In4SiS3 (P2/c)

In4SiS3 was derived from Sc4SiS3 (I4/mmm) by replacing Sc by In, then rearranging the Si and S atoms into a pattern of space group P2/c.

How was it computed?
Our DFT code relaxed the cell in r2SCAN, with our DFT code's soft PAW datasets, plane waves to 500 eV, Gaussian smearing of 0.1 eV. A copy was also relaxed with PBEsol (our DFT code), the machine-learned potential PET-OMAD-S and r2SCAN+D4 (our DFT code).

Computing times, on virtual CPUs of a shared AMD EPYC server
Method | k-points | One run
r2SCAN (our DFT code) | 5×5×4 | 2.5 min on 1 CPU
r2SCAN (VASP) | 5×5×4 | not given
PBEsol (our DFT code) | 5×5×4 | 96 s on 1 CPU
v2-sregTM (VASP) | 5×5×4 | not given
r2SCAN+D4 (our DFT code) | 5×5×4 | 82 s on 1 CPU
HSE06 (our DFT code) | 5×5×4 | 93 s on 8 CPUs
HISS+SOC (our DFT code) | 5×5×4 | 9.1 min on 16 CPUs
PET-OMAD-S | n/a | under 1 s on 1 CPU
One run is the wall time to compute the 16-atom cell from scratch, at fixed geometry with those k-points, plus any analysis of its bands, orbitals and charges, which differs between methods.

The formation energy's elemental references include the S8 molecule. The density of states is a broadened average over interpolated bands, and can be 20% or more from the value at the Fermi level itself.

What does the calculation predict?
Property | r2SCAN | PBEsol | PET-OMAD-S | r2SCAN+D4
Formation energy (eV/atom) | −0.405 | −0.319 | −0.306 | −0.453
Volume per atom (Å³) | 22.08 | 21.46 | 21.46 | 21.78
Bulk modulus (GPa) | n/a | 65 | 62 | n/a
Density of states within 0.4 eV of E_F (states/eV per atom) | 0.23 | 0.25 | n/a | 0.23
Shear modulus (GPa) | n/a | 31 | 25 | n/a
Debye temperature from elasticity (K) | n/a | 282 | 253 | n/a

It has no band gap in r2SCAN, and the states at the Fermi level are mainly In s and In p. It has none in HSE06 or HISS+SOC either.

What is known of its stability?
At 0 K, PBEsol finds no imaginary vibration at the zone centre. In r2SCAN another ordering, of space group Fmmm, lies 8 meV/atom lower.

Where are the atoms?
The crystal is monoclinic, P2/c (No. 13), with a = 6.786 Å, b = 8.049 Å, c = 6.838 Å, β = 108.9°. Its sites are Si 2e (0, 0.357, 1/4); S 2f (1/2, 0.093, 1/4), 2f (1/2, 0.632, 1/4), 2e (0, 0.116, 3/4); In 4g (0.230, 0.614, 0.487), 4g (0.246, 0.129, 0.497).